Relaxed structures: Lu2Ti2O7

Hydrostatic pressure was applied to Lu2Ti2O7. The atoms and the lattice relaxed at each pressure.

Lu2Ti2O7 (Fd-3m), relaxed in r2SCAN+D3(BJ)+SOC:
{"group": "Fd-3m", "origin": 2, "cell": {"a": 9.97}, "sites": [["Lu", "16d", 0, 0, 0.5], ["O", "8b", 0.125, 0.125, 0.625], ["O", "48f", 0.0824, 0.375, 0.375], ["Ti", "16c", 0, 0, 0]]}

Lu2Ti2O7 (Fd-3m), at 1.5 GPa, relaxed in r2SCAN:
{"group": "Fd-3m", "origin": 2, "cell": {"a": 9.976}, "sites": [["Lu", "16d", 0, 0, 0.5], ["O", "8b", 0.125, 0.125, 0.625], ["O", "48f", 0.0823, 0.375, 0.375], ["Ti", "16c", 0, 0, 0]]}

Lu2Ti2O7 (Fd-3m), at 1.5 GPa, relaxed in PBEsol:
{"group": "Fd-3m", "origin": 2, "cell": {"a": 9.939}, "sites": [["Lu", "16c", 0, 0, 0], ["O", "8a", 0.125, 0.125, 0.125], ["O", "48f", 0.0828, 0.375, 0.875], ["Ti", "16d", 0, 0, 0.5]]}

Lu2Ti2O7 (Fd-3m), at 1.5 GPa, relaxed in r2SCAN+D3(BJ)+SOC:
{"group": "Fd-3m", "origin": 2, "cell": {"a": 9.947}, "sites": [["Lu", "16d", 0, 0, 0.5], ["O", "8b", 0.125, 0.125, 0.625], ["O", "48f", 0.0826, 0.375, 0.375], ["Ti", "16c", 0, 0, 0]]}

Lu2Ti2O7 (Fd-3m), at 3 GPa, relaxed in r2SCAN:
{"group": "Fd-3m", "origin": 2, "cell": {"a": 9.953}, "sites": [["Lu", "16d", 0, 0, 0.5], ["O", "8b", 0.125, 0.125, 0.625], ["O", "48f", 0.0825, 0.375, 0.375], ["Ti", "16c", 0, 0, 0]]}

Lu2Ti2O7 (Fd-3m), at 3 GPa, relaxed in PBEsol:
{"group": "Fd-3m", "origin": 2, "cell": {"a": 9.916}, "sites": [["Lu", "16d", 0, 0, 0.5], ["O", "8b", 0.125, 0.125, 0.625], ["O", "48f", 0.083, 0.375, 0.375], ["Ti", "16c", 0, 0, 0]]}

Lu2Ti2O7 (Fd-3m), at 3 GPa, relaxed in r2SCAN+D3(BJ)+SOC:
{"group": "Fd-3m", "origin": 2, "cell": {"a": 9.925}, "sites": [["Lu", "16d", 0, 0, 0.5], ["O", "8b", 0.125, 0.125, 0.625], ["O", "48f", 0.0828, 0.375, 0.375], ["Ti", "16c", 0, 0, 0]]}

Lu2Ti2O7 (Fd-3m), at 4.5 GPa, relaxed in r2SCAN:
{"group": "Fd-3m", "origin": 2, "cell": {"a": 9.931}, "sites": [["Lu", "16d", 0, 0, 0.5], ["O", "8b", 0.125, 0.125, 0.625], ["O", "48f", 0.0827, 0.375, 0.375], ["Ti", "16c", 0, 0, 0]]}

Lu2Ti2O7 (Fd-3m), at 4.5 GPa, relaxed in PBEsol:
{"group": "Fd-3m", "origin": 2, "cell": {"a": 9.894}, "sites": [["Lu", "16c", 0, 0, 0], ["O", "8a", 0.125, 0.125, 0.125], ["O", "48f", 0.0832, 0.375, 0.875], ["Ti", "16d", 0, 0, 0.5]]}

Lu2Ti2O7 (Fd-3m), at 4.5 GPa, relaxed in r2SCAN+D3(BJ)+SOC:
{"group": "Fd-3m", "origin": 2, "cell": {"a": 9.903}, "sites": [["Lu", "16d", 0, 0, 0.5], ["O", "8b", 0.125, 0.125, 0.625], ["O", "48f", 0.0829, 0.375, 0.375], ["Ti", "16c", 0, 0, 0]]}

Lu2Ti2O7 (Fd-3m), at 6 GPa, relaxed in r2SCAN:
{"group": "Fd-3m", "origin": 2, "cell": {"a": 9.91}, "sites": [["Lu", "16d", 0, 0, 0.5], ["O", "8b", 0.125, 0.125, 0.625], ["O", "48f", 0.0828, 0.375, 0.375], ["Ti", "16c", 0, 0, 0]]}

Lu2Ti2O7 (Fd-3m), at 6 GPa, relaxed in PBEsol:
{"group": "Fd-3m", "origin": 2, "cell": {"a": 9.872}, "sites": [["Lu", "16d", 0, 0, 0.5], ["O", "8b", 0.125, 0.125, 0.625], ["O", "48f", 0.0834, 0.375, 0.375], ["Ti", "16c", 0, 0, 0]]}

Lu2Ti2O7 (Fd-3m), at 6 GPa, relaxed in r2SCAN+D3(BJ)+SOC:
{"group": "Fd-3m", "origin": 2, "cell": {"a": 9.882}, "sites": [["Lu", "16c", 0, 0, 0], ["O", "8a", 0.125, 0.125, 0.125], ["O", "48f", 0.0831, 0.375, 0.875], ["Ti", "16d", 0, 0, 0.5]]}
